Relaxed structures: Cd3In

In Cd3In, every In atom was replaced by Mg, Ga, Tl or Pb. Each began in the structure of Cd3In, and the atoms and the lattice relaxed within its symmetry.

Cd3In (R-3m), relaxed in PBE (Quantum ESPRESSO) (doubtful):
{"group": "R-3m", "cell": {"a": 3.382, "c": 28.858}, "sites": [["Cd", "3b", 0, 0, 0.5], ["Cd", "6c", 0, 0, 0.2477], ["In", "3a", 0, 0, 0]]}

Cd3In (R-3m), relaxed in PBEsol (VASP):
{"group": "R-3m", "cell": {"a": 3.304, "c": 28.208}, "sites": [["Cd", "3b", 0, 0, 0.5], ["Cd", "6c", 0, 0, 0.2477], ["In", "3a", 0, 0, 0]]}

Cd3In (R-3m), relaxed in LAK (VASP):
{"group": "R-3m", "cell": {"a": 3.47, "c": 29.29}, "sites": [["Cd", "3b", 0, 0, 0.5], ["Cd", "6c", 0, 0, 0.2482], ["In", "3a", 0, 0, 0]]}

Cd3Mg (R-3m), relaxed in PBE (Quantum ESPRESSO) (doubtful):
{"group": "R-3m", "cell": {"a": 3.272, "c": 28.915}, "sites": [["Cd", "3b", 0, 0, 0.5], ["Cd", "6c", 0, 0, 0.2511], ["Mg", "3a", 0, 0, 0]]}

Cd3Mg (R-3m), relaxed in PBEsol (VASP):
{"group": "R-3m", "cell": {"a": 3.204, "c": 28.46}, "sites": [["Cd", "3b", 0, 0, 0.5], ["Cd", "6c", 0, 0, 0.2505], ["Mg", "3a", 0, 0, 0]]}

Cd3Mg (R-3m), relaxed in LAK (VASP):
{"group": "R-3m", "cell": {"a": 3.321, "c": 29.623}, "sites": [["Cd", "3b", 0, 0, 0.5], ["Cd", "6c", 0, 0, 0.2515], ["Mg", "3a", 0, 0, 0]]}

Cd3Ga (R-3m), relaxed in PBE (Quantum ESPRESSO) (doubtful):
{"group": "R-3m", "cell": {"a": 3.319, "c": 27.493}, "sites": [["Cd", "3b", 0, 0, 0.5], ["Cd", "6c", 0, 0, 0.2529], ["Ga", "3a", 0, 0, 0]]}

Cd3Ga (R-3m), relaxed in PBEsol (VASP):
{"group": "R-3m", "cell": {"a": 3.233, "c": 27.061}, "sites": [["Cd", "3b", 0, 0, 0.5], ["Cd", "6c", 0, 0, 0.2528], ["Ga", "3a", 0, 0, 0]]}

Cd3Ga (R-3m), relaxed in LAK (VASP):
{"group": "R-3m", "cell": {"a": 3.393, "c": 28.072}, "sites": [["Cd", "3b", 0, 0, 0.5], ["Cd", "6c", 0, 0, 0.2536], ["Ga", "3a", 0, 0, 0]]}

Cd3Tl (R-3m), relaxed in PBEsol (VASP):
{"group": "R-3m", "cell": {"a": 3.25, "c": 30.251}, "sites": [["Cd", "3b", 0, 0, 0.5], ["Cd", "6c", 0, 0, 0.2454], ["Tl", "3a", 0, 0, 0]]}

Cd3Tl (R-3m), relaxed in LAK (VASP):
{"group": "R-3m", "cell": {"a": 3.487, "c": 32.096}, "sites": [["Cd", "3b", 0, 0, 0.5], ["Cd", "6c", 0, 0, 0.2442], ["Tl", "3a", 0, 0, 0]]}

Cd3Pb (R-3m), unstable to distortion according to a learned potential, relaxed in PBE (Quantum ESPRESSO) (doubtful):
{"group": "R-3m", "cell": {"a": 3.42, "c": 30.268}, "sites": [["Cd", "3b", 0, 0, 0.5], ["Cd", "6c", 0, 0, 0.2441], ["Pb", "3a", 0, 0, 0]]}

Cd3Pb (R-3m), unstable to distortion according to a learned potential, relaxed in PBEsol (VASP):
{"group": "R-3m", "cell": {"a": 3.334, "c": 29.729}, "sites": [["Cd", "3b", 0, 0, 0.5], ["Cd", "6c", 0, 0, 0.2439], ["Pb", "3a", 0, 0, 0]]}

Cd3Pb (R-3m), unstable to distortion according to a learned potential, relaxed in LAK (VASP):
{"group": "R-3m", "cell": {"a": 3.533, "c": 30.967}, "sites": [["Cd", "3b", 0, 0, 0.5], ["Cd", "6c", 0, 0, 0.2446], ["Pb", "3a", 0, 0, 0]]}
